Relaxed structures: CdCN2

In CdCN2, one C atom in 16 was replaced by B, Al or Ge. All runs used one cell of 64 atoms, in which the atoms and the lattice relaxed.

CdCN2 (R-3m), relaxed in r2SCAN:
{"group": "R-3m", "cell": {"a": 3.547, "c": 14.548}, "sites": [["C", "3b", 0, 0, 0.5], ["Cd", "3a", 0, 0, 0], ["N", "6c", 0, 0, 0.4156]]}

CdCN2 (R-3m), relaxed in r2SCAN+D3(BJ)-ATM:
{"group": "R-3m", "cell": {"a": 3.532, "c": 14.547}, "sites": [["C", "3b", 0, 0, 0.5], ["Cd", "3a", 0, 0, 0], ["N", "6c", 0, 0, 0.4157]]}

B substituting for C in CdCN2 (R-3m), 1 in 16, relaxed in r2SCAN:
{"group": "R-3m", "cell": {"a": 14.169, "c": 14.587}, "sites": [["B", "3a", 0, 0, 0], ["C", "9e", 0, 0.5, 0], ["C", "18f", 0, 0.2512, 0], ["C", "18h", 0.0846, 0.1692, 0.6651], ["Cd", "3b", 0, 0, 0.5], ["Cd", "9d", 0, 0.5, 0.5], ["Cd", "18g", 0, 0.2504, 0.5], ["Cd", "18h", 0.0816, 0.1632, 0.1648], ["N", "6c", 0, 0, 0.0916], ["N", "18h", 0.0033, 0.5016, 0.9158], ["N", "18h", 0.0838, 0.1675, 0.5807], ["N", "18h", 0.0852, 0.1704, 0.7489], ["N", "36i", 0.0005, 0.2513, 0.0841]]}

B substituting for C in CdCN2 (R-3m), 1 in 16, relaxed in PBEsol:
{"group": "R-3m", "cell": {"a": 14.083, "c": 14.539}, "sites": [["B", "3b", 0, 0, 0.5], ["C", "9d", 0, 0.5, 0.5], ["C", "18g", 0, 0.2513, 0.5], ["C", "18h", 0.0847, 0.1694, 0.165], ["Cd", "3a", 0, 0, 0], ["Cd", "9e", 0, 0.5, 0], ["Cd", "18f", 0, 0.2504, 0], ["Cd", "18h", 0.0816, 0.1632, 0.6648], ["N", "6c", 0, 0, 0.4077], ["N", "18h", 0.0035, 0.5017, 0.4151], ["N", "18h", 0.0838, 0.1676, 0.0799], ["N", "18h", 0.0854, 0.1707, 0.2496], ["N", "36i", 0.0005, 0.2513, 0.5848]]}

B substituting for C in CdCN2 (R-3m), 1 in 16, relaxed in r2SCAN+D3(BJ)-ATM:
{"group": "R-3m", "cell": {"a": 14.106, "c": 14.588}, "sites": [["B", "3b", 0, 0, 0.5], ["C", "9d", 0, 0.5, 0.5], ["C", "18g", 0, 0.2512, 0.5], ["C", "18h", 0.0846, 0.1692, 0.1651], ["Cd", "3a", 0, 0, 0], ["Cd", "9e", 0, 0.5, 0], ["Cd", "18f", 0, 0.2504, 0], ["Cd", "18h", 0.0817, 0.1633, 0.665], ["N", "6c", 0, 0, 0.4085], ["N", "18h", 0.0032, 0.5016, 0.4159], ["N", "18h", 0.0838, 0.1675, 0.0808], ["N", "18h", 0.0852, 0.1704, 0.2489], ["N", "36i", 0.0005, 0.2513, 0.5841]]}

Al substituting for C in CdCN2 (R-3m), 1 in 16, relaxed in r2SCAN:
{"group": "R-3m", "cell": {"a": 14.191, "c": 14.758}, "sites": [["Al", "3a", 0, 0, 0], ["C", "9e", 0, 0.5, 0], ["C", "18f", 0, 0.2513, 0], ["C", "18h", 0.0875, 0.175, 0.661], ["Cd", "3b", 0, 0, 0.5], ["Cd", "9d", 0, 0.5, 0.5], ["Cd", "18g", 0, 0.2517, 0.5], ["Cd", "18h", 0.0827, 0.1653, 0.1737], ["N", "6c", 0, 0, 0.1159], ["N", "18h", 0.004, 0.502, 0.9168], ["N", "18h", 0.0845, 0.169, 0.5776], ["N", "18h", 0.0897, 0.1793, 0.7436], ["N", "36i", 0.0009, 0.2511, 0.0833]]}

Al substituting for C in CdCN2 (R-3m), 1 in 16, relaxed in PBEsol:
{"group": "R-3m", "cell": {"a": 14.107, "c": 14.706}, "sites": [["Al", "3a", 0, 0, 0], ["C", "9e", 0, 0.5, 0], ["C", "18f", 0, 0.2514, 0], ["C", "18h", 0.0877, 0.1754, 0.661], ["Cd", "3b", 0, 0, 0.5], ["Cd", "9d", 0, 0.5, 0.5], ["Cd", "18g", 0, 0.2516, 0.5], ["Cd", "18h", 0.0829, 0.1658, 0.1733], ["N", "6c", 0, 0, 0.1171], ["N", "18h", 0.0045, 0.5023, 0.9161], ["N", "18h", 0.0845, 0.169, 0.5768], ["N", "18h", 0.0899, 0.1798, 0.7443], ["N", "36i", 0.0009, 0.2512, 0.084]]}

Al substituting for C in CdCN2 (R-3m), 1 in 16, relaxed in r2SCAN+D3(BJ)-ATM:
{"group": "R-3m", "cell": {"a": 14.125, "c": 14.757}, "sites": [["Al", "3a", 0, 0, 0], ["C", "9e", 0, 0.5, 0], ["C", "18f", 0, 0.2512, 0], ["C", "18h", 0.0874, 0.1749, 0.661], ["Cd", "3b", 0, 0, 0.5], ["Cd", "9d", 0, 0.5, 0.5], ["Cd", "18g", 0, 0.2517, 0.5], ["Cd", "18h", 0.0827, 0.1654, 0.1737], ["N", "6c", 0, 0, 0.1157], ["N", "18h", 0.0038, 0.5019, 0.9169], ["N", "18h", 0.0844, 0.1688, 0.5777], ["N", "18h", 0.0896, 0.1792, 0.7436], ["N", "36i", 0.001, 0.251, 0.0833]]}

Ge substituting for C in CdCN2 (R-3m), 1 in 16, relaxed in r2SCAN:
{"group": "R-3m", "cell": {"a": 14.217, "c": 14.716}, "sites": [["C", "9d", 0, 0.5, 0.5], ["C", "18g", 0, 0.2503, 0.5], ["C", "18h", 0.0858, 0.1715, 0.1629], ["Cd", "3a", 0, 0, 0], ["Cd", "9e", 0, 0.5, 0], ["Cd", "18f", 0, 0.2508, 0], ["Cd", "18h", 0.0849, 0.1698, 0.6745], ["Ge", "3b", 0, 0, 0.5], ["N", "6c", 0, 0, 0.3863], ["N", "18h", 0.0001, 0.5, 0.4166], ["N", "18h", 0.084, 0.168, 0.0794], ["N", "18h", 0.087, 0.174, 0.2462], ["N", "36i", 0.0007, 0.2502, 0.5836]]}

Ge substituting for C in CdCN2 (R-3m), 1 in 16, relaxed in PBEsol:
{"group": "R-3m", "cell": {"a": 14.134, "c": 14.665}, "sites": [["C", "9e", 0, 0.5, 0], ["C", "18f", 0, 0.2504, 0], ["C", "18h", 0.0859, 0.1717, 0.663], ["Cd", "3b", 0, 0, 0.5], ["Cd", "9d", 0, 0.5, 0.5], ["Cd", "18g", 0, 0.2508, 0.5], ["Cd", "18h", 0.085, 0.1701, 0.1742], ["Ge", "3a", 0, 0, 0], ["N", "6c", 0, 0, 0.1148], ["N", "18h", 0.0004, 0.5002, 0.9159], ["N", "18h", 0.084, 0.1681, 0.5787], ["N", "18h", 0.0871, 0.1742, 0.7469], ["N", "36i", 0.0007, 0.2502, 0.0843]]}

Ge substituting for C in CdCN2 (R-3m), 1 in 16, relaxed in r2SCAN+D3(BJ)-ATM:
{"group": "R-3m", "cell": {"a": 14.153, "c": 14.716}, "sites": [["C", "9e", 0, 0.5, 0], ["C", "18f", 0, 0.2503, 0], ["C", "18h", 0.0858, 0.1715, 0.6629], ["Cd", "3b", 0, 0, 0.5], ["Cd", "9d", 0, 0.5, 0.5], ["Cd", "18g", 0, 0.2509, 0.5], ["Cd", "18h", 0.085, 0.1699, 0.1746], ["Ge", "3a", 0, 0, 0], ["N", "6c", 0, 0, 0.1136], ["N", "18h", 0.0002, 0.5001, 0.0833], ["N", "18h", 0.084, 0.168, 0.5795], ["N", "18h", 0.087, 0.174, 0.7461], ["N", "36i", 0.0007, 0.2501, 0.0835]]}
